Relaxed structures: Te

In pure Te, a fraction x of the Te atoms was replaced by Se. Every composition used one cell of 6 atoms, and the atoms and the lattice relaxed.

Te (C2), relaxed in PBE:
{"group": "C2", "cell": {"a": 7.829, "b": 4.521, "c": 5.954, "beta": 90.01}, "sites": [["Te", "2b", 0, 0.2681, 0.5], ["Te", "4c", 0.1341, 0.866, 0.1667]]}

Te2Se (P1), relaxed in PBE:
6
Lattice="4.3964 -0.0693 0.0389 -2.2015 3.9408 5.6672 -2.0808 -3.8065 5.6291" pbc="T T T"
Te 1.185 0.046 1.93
Se -0.513 0.978 3.778
Te -0.558 -0.96 5.627
Te 1.58 2.879 5.665
Te 1.242 0.079 7.598
Se -0.456 1.011 9.446

TeSe2 (P1), relaxed in PBE:
6
Lattice="4.4626 -0.0939 0.0577 -2.2298 3.7679 5.315 -2.0667 -3.7689 5.3735" pbc="T T T"
Se 1.078 0.016 1.828
Se -0.442 0.894 3.545
Te -0.47 -1.005 5.373
Te 1.68 2.716 5.373
Se 1.161 -0.032 7.201
Se -0.359 0.847 8.918

TeSe5 (P1), relaxed in PBE:
6
Lattice="4.5162 -0.0554 0.0268 -2.2639 3.8941 5.1776 -2.1679 -3.867 5.1934" pbc="T T T"
Se 1.001 -0.031 1.713
Se -0.476 0.87 3.394
Te -0.519 -0.992 5.216
Se 1.776 3.018 5.191
Se 1.103 0.03 6.992
Se -0.423 0.872 8.693

Se (C2), relaxed in PBE:
{"group": "C2", "cell": {"a": 7.843, "b": 4.53, "c": 5.043, "beta": 90.01}, "sites": [["Se", "2b", 0, 0.7816, 0.5], ["Se", "4c", 0.1092, 0.1092, 0.8333]]}
